Relaxed structures: Al5C3N

A uniaxial stress strained Al5C3N along [0001]. Positive strain is tensile. Indices refer to the conventional cell of the ordered crystal (P63/mmc). The atoms and the rest of the lattice relaxed, so that the only stress is the imposed one.

Al5C3N (P63/mmc), relaxed in PBEsol (VASP):
{"group": "P6_3/mmc", "cell": {"a": 3.332, "c": 20.828}, "sites": [["Al", "2c", "1/3", "2/3", 0.25], ["Al", "4e", 0, 0, 0.1538], ["Al", "4f", "1/3", "2/3", 0.0479], ["C", "2a", 0, 0, 0], ["C", "4f", "1/3", "2/3", 0.1403], ["N", "2b", 0, 0, 0.25]]}

Al5C3N (P63/mmc), relaxed in PBE (ABINIT):
{"group": "P6_3/mmc", "cell": {"a": 3.348, "c": 20.967}, "sites": [["Al", "2c", "1/3", "2/3", 0.25], ["Al", "4e", 0, 0, 0.1538], ["Al", "4f", "1/3", "2/3", 0.0478], ["C", "2a", 0, 0, 0], ["C", "4f", "1/3", "2/3", 0.1401], ["N", "2b", 0, 0, 0.25]]}

Al5C3N (P63/mmc), -2% uniaxial strain along [0001], relaxed in PBEsol (VASP):
{"group": "P6_3/mmc", "cell": {"a": 3.343, "c": 20.412}, "sites": [["Al", "2c", "1/3", "2/3", 0.25], ["Al", "4e", 0, 0, 0.1537], ["Al", "4f", "1/3", "2/3", 0.0478], ["C", "2a", 0, 0, 0], ["C", "4f", "1/3", "2/3", 0.141], ["N", "2b", 0, 0, 0.25]]}

Al5C3N (P63/mmc), -1% uniaxial strain along [0001], relaxed in PBEsol (VASP):
{"group": "P6_3/mmc", "cell": {"a": 3.337, "c": 20.62}, "sites": [["Al", "2c", "1/3", "2/3", 0.25], ["Al", "4e", 0, 0, 0.1538], ["Al", "4f", "1/3", "2/3", 0.0479], ["C", "2a", 0, 0, 0], ["C", "4f", "1/3", "2/3", 0.1406], ["N", "2b", 0, 0, 0.25]]}

Al5C3N (P63/mmc), +1% uniaxial strain along [0001], relaxed in PBEsol (VASP):
{"group": "P6_3/mmc", "cell": {"a": 3.326, "c": 21.037}, "sites": [["Al", "2c", "1/3", "2/3", 0.25], ["Al", "4e", 0, 0, 0.1538], ["Al", "4f", "1/3", "2/3", 0.0479], ["C", "2a", 0, 0, 0], ["C", "4f", "1/3", "2/3", 0.1398], ["N", "2b", 0, 0, 0.25]]}

Al5C3N (P63/mmc), +2% uniaxial strain along [0001], relaxed in PBEsol (VASP):
{"group": "P6_3/mmc", "cell": {"a": 3.321, "c": 21.245}, "sites": [["Al", "2c", "1/3", "2/3", 0.25], ["Al", "4e", 0, 0, 0.1536], ["Al", "4f", "1/3", "2/3", 0.0478], ["C", "2a", 0, 0, 0], ["C", "4f", "1/3", "2/3", 0.1394], ["N", "2b", 0, 0, 0.25]]}

Al5C3N (P63/mmc), +2% uniaxial strain along [0001], relaxed in PBE (ABINIT):
{"group": "P6_3/mmc", "cell": {"a": 3.337, "c": 21.386}, "sites": [["Al", "2c", "1/3", "2/3", 0.25], ["Al", "4e", 0, 0, 0.1535], ["Al", "4f", "1/3", "2/3", 0.0477], ["C", "2a", 0, 0, 0], ["C", "4f", "1/3", "2/3", 0.1392], ["N", "2b", 0, 0, 0.25]]}

Al5C3N (P63/mmc), +2% uniaxial strain along [0001], other dimensions held, relaxed in PBEsol (VASP):
{"group": "P6_3/mmc", "cell": {"a": 3.332, "c": 21.245}, "sites": [["Al", "2c", "1/3", "2/3", 0.25], ["Al", "4e", 0, 0, 0.1537], ["Al", "4f", "1/3", "2/3", 0.0478], ["C", "2a", 0, 0, 0], ["C", "4f", "1/3", "2/3", 0.1395], ["N", "2b", 0, 0, 0.25]]}
